Ga2S2Te (Cc)

The starting structure is a calculated one from the Open Quantum Materials Database.

The geometry is from HSE06 (our DFT code, 420 eV cutoff) under symmetry constraints. Values from r2SCAN (our DFT code), r2SCAN+SOC (our DFT code) and the machine-learned potential PET-MAD-S 1.6 follow a separate relaxation.

Computing times, on virtual CPUs of a shared AMD EPYC server
Method | k-points | One run
HSE06 (our DFT code) | 3×3×3 | 1.8 min on 1 CPU
r2SCAN (our DFT code) | 4×4×4 | 73 s on 1 CPU
LMBJ (VASP) | 4×4×4 | not given
r2SCAN+SOC (our DFT code) | 4×4×4 | 1.7 min on 2 CPUs
B1WC (VASP) | 2×2×2 | not given
G0W0@PBEsol (VASP) | 3×3×2 | not given
evGW0@PBEsol (VASP) | 2×2×2 | not given
PET-MAD-S 1.6 | n/a | under 1 s on 1 CPU
One run is the wall time to compute the 10-atom cell from scratch, at fixed geometry with those k-points, plus any analysis of its bands, orbitals and charges, which differs between methods. Semilocal runs correct the energies, forces and stresses of HSE06 (our DFT code) for a coarse k-mesh, and a single run's time leaves them out.

The formation energy's elemental references include the S8 molecule. The HSE06 k-mesh is coarse, which can put its gap about 0.05 eV off.

Monoclinic, Cc (No. 9), with a = 11.628 Å, b = 7.091 Å, c = 7.493 Å, β = 121.4°
S 4a (0.3037, 0.603, 0.347), 4a (0.1332, 0.057, 0.368)
Ga 4a (0.4993, 0.548, 0.002), 4a (0.3320, 0.114, 0.992)
Te 4a (0.4829, 0.093, 0.399)

Property | HSE06 | r2SCAN | r2SCAN+SOC | PET-MAD-S 1.6
Band gap (eV) | 2.68 | 2.17 | 2.10 | n/a
Formation energy (eV/atom) | −0.643 | −0.662 | −0.659 | −0.674
Volume per atom (Å³) | 26.37 | 26.08 | 26.10 | 25.82
Bulk modulus (GPa) | n/a | n/a | n/a | 31
Harmonic-mean electron mass (m_e) | n/a | 0.304 | 0.308 | n/a
Harmonic-mean hole mass (m_e) | n/a | 0.67 | 0.64 | n/a
Shear modulus (GPa) | n/a | n/a | n/a | 20
Debye temperature from elasticity (K) | n/a | n/a | n/a | 240
Highest TO phonon at Γ (cm⁻¹) | 392 | 387 | n/a | 382

In HSE06 the gap is direct. The self-consistent evGW0@PBEsol in the program VASP gives a band gap of 2.96 eV. LMBJ in the program VASP disagrees on the harmonic-mean hole mass, giving 0.88 m_e.

At 0 K, HSE06 finds no imaginary vibration at the zone centre.